Relaxed structures: LaCu3Ga4

One point defect at a time was put into LaCu3Ga4: Cu vacancy (5-fold site); Ga vacancy; H interstitial. The perfect cell has 32 atoms. Its lattice was held, and the atoms relaxed.

LaCu3Ga4 (P4/mmm), relaxed in r2SCAN:
{"group": "P4/mmm", "cell": {"a": 4.147, "c": 8.034}, "sites": [["Cu", "1b", 0, 0, 0.5], ["Cu", "2h", 0.5, 0.5, 0.1523], ["Ga", "4i", 0, 0.5, 0.3272], ["La", "1a", 0, 0, 0]]}

LaCu3Ga4 (P4/mmm), relaxed in PBEsol:
{"group": "P4/mmm", "cell": {"a": 4.126, "c": 7.959}, "sites": [["Cu", "1b", 0, 0, 0.5], ["Cu", "2h", 0.5, 0.5, 0.1512], ["Ga", "4i", 0, 0.5, 0.3259], ["La", "1a", 0, 0, 0]]}

A neutral Cu vacancy (5-fold site) in LaCu3Ga4 (P4/mmm), 32-atom cell, relaxed in r2SCAN:
{"group": "I4mm", "cell": {"a": 8.294, "c": 16.067}, "sites": [["Cu", "2a", 0, 0, 0.1573], ["Cu", "2a", 0, 0, 0.6763], ["Cu", "2a", 0, 0, 0.8265], ["Cu", "4b", 0, 0.5, 0.1772], ["Cu", "4b", 0, 0.5, 0.3279], ["Cu", "8c", 0.2476, 0.2476, 0.4999], ["Ga", "8d", 0, 0.2449, 0.4124], ["Ga", "8d", 0, 0.2469, 0.9146], ["Ga", "8d", 0, 0.2474, 0.5883], ["Ga", "8d", 0, 0.2622, 0.0849], ["La", "8c", 0.2494, 0.2494, 0.751]]}

A neutral Cu vacancy (5-fold site) in LaCu3Ga4 (P4/mmm), 32-atom cell, relaxed in PBEsol:
{"group": "I4mm", "cell": {"a": 8.252, "c": 15.919}, "sites": [["Cu", "2a", 0, 0, 0.1652], ["Cu", "2a", 0, 0, 0.6763], ["Cu", "2a", 0, 0, 0.8259], ["Cu", "4b", 0, 0.5, 0.1769], ["Cu", "4b", 0, 0.5, 0.3274], ["Cu", "8c", 0.2477, 0.2477, 0.4997], ["Ga", "8d", 0, 0.2436, 0.4108], ["Ga", "8d", 0, 0.2473, 0.914], ["Ga", "8d", 0, 0.2479, 0.5885], ["Ga", "8d", 0, 0.2582, 0.086], ["La", "8c", 0.249, 0.249, 0.7506]]}

A neutral Ga vacancy in LaCu3Ga4 (P4/mmm), 32-atom cell, relaxed in r2SCAN:
{"group": "Imm2", "cell": {"a": 8.294, "b": 8.294, "c": 16.067}, "sites": [["Cu", "4c", 0.2466, 0.5, 0.4964], ["Cu", "4c", 0.2489, 0.5, 0.002], ["Cu", "4d", 0, 0.2453, 0.326], ["Cu", "4d", 0, 0.2496, 0.1729], ["Cu", "4d", 0, 0.2518, 0.6752], ["Cu", "4d", 0, 0.2521, 0.8268], ["Ga", "2a", 0, 0, 0.085], ["Ga", "2a", 0, 0, 0.4183], ["Ga", "2a", 0, 0, 0.5877], ["Ga", "2a", 0, 0, 0.913], ["Ga", "2b", 0, 0.5, 0.0864], ["Ga", "2b", 0, 0.5, 0.5843], ["Ga", "2b", 0, 0.5, 0.9152], ["Ga", "8e", 0.2463, 0.2545, 0.585], ["Ga", "8e", 0.2476, 0.2504, 0.4141], ["La", "4c", 0.2486, 0, 0.7487], ["La", "4c", 0.249, 0, 0.2523]]}

A neutral Ga vacancy in LaCu3Ga4 (P4/mmm), 32-atom cell, relaxed in PBEsol:
{"group": "Imm2", "cell": {"a": 8.252, "b": 8.252, "c": 15.919}, "sites": [["Cu", "4c", 0.2461, 0, 0.4965], ["Cu", "4c", 0.2492, 0, 0.0016], ["Cu", "4d", 0, 0.248, 0.8264], ["Cu", "4d", 0, 0.2483, 0.6756], ["Cu", "4d", 0, 0.2504, 0.1736], ["Cu", "4d", 0, 0.2522, 0.3257], ["Ga", "2a", 0, 0, 0.0871], ["Ga", "2a", 0, 0, 0.5849], ["Ga", "2a", 0, 0, 0.9145], ["Ga", "2b", 0, 0.5, 0.0855], ["Ga", "2b", 0, 0.5, 0.4168], ["Ga", "2b", 0, 0.5, 0.5883], ["Ga", "2b", 0, 0.5, 0.9124], ["Ga", "8e", 0.2469, 0.2459, 0.5858], ["Ga", "8e", 0.2474, 0.2489, 0.4134], ["La", "4c", 0.2484, 0.5, 0.7486], ["La", "4c", 0.2487, 0.5, 0.2523]]}

A neutral H interstitial in LaCu3Ga4 (P4/mmm), 32-atom cell, relaxed in r2SCAN:
{"group": "Imm2", "cell": {"a": 8.294, "b": 16.067, "c": 8.294}, "sites": [["Cu", "4d", 0, 0.0757, 0.0026], ["Cu", "4d", 0, 0.076, 0.5022], ["Cu", "4d", 0, 0.4192, 0.0073], ["Cu", "4d", 0, 0.4237, 0.505], ["Cu", "8e", 0.2497, 0.251, 0.253], ["Ga", "4d", 0, 0.1633, 0.7532], ["Ga", "4d", 0, 0.1642, 0.2515], ["Ga", "4d", 0, 0.3341, 0.7513], ["Ga", "4d", 0, 0.3375, 0.2548], ["Ga", "8e", 0.2483, 0.1639, 0.5021], ["Ga", "8e", 0.2484, 0.164, 0.0038], ["H", "2b", 0, 0.5, 0.8925], ["La", "4c", 0.2465, 0, 0.7569], ["La", "4c", 0.2474, 0, 0.2513]]}

A neutral H interstitial in LaCu3Ga4 (P4/mmm), 32-atom cell, relaxed in PBEsol:
{"group": "Imm2", "cell": {"a": 8.252, "b": 15.919, "c": 8.252}, "sites": [["Cu", "4d", 0, 0.0753, 0.0026], ["Cu", "4d", 0, 0.0756, 0.5027], ["Cu", "4d", 0, 0.4211, 0.0078], ["Cu", "4d", 0, 0.4243, 0.5055], ["Cu", "8e", 0.2497, 0.251, 0.2531], ["Ga", "4d", 0, 0.1627, 0.7532], ["Ga", "4d", 0, 0.1636, 0.2522], ["Ga", "4d", 0, 0.3351, 0.7525], ["Ga", "4d", 0, 0.3381, 0.2549], ["Ga", "8e", 0.2488, 0.1633, 0.004], ["Ga", "8e", 0.2489, 0.1631, 0.5023], ["H", "2b", 0, 0.5, 0.8832], ["La", "4c", 0.2465, 0, 0.2515], ["La", "4c", 0.2467, 0, 0.7568]]}
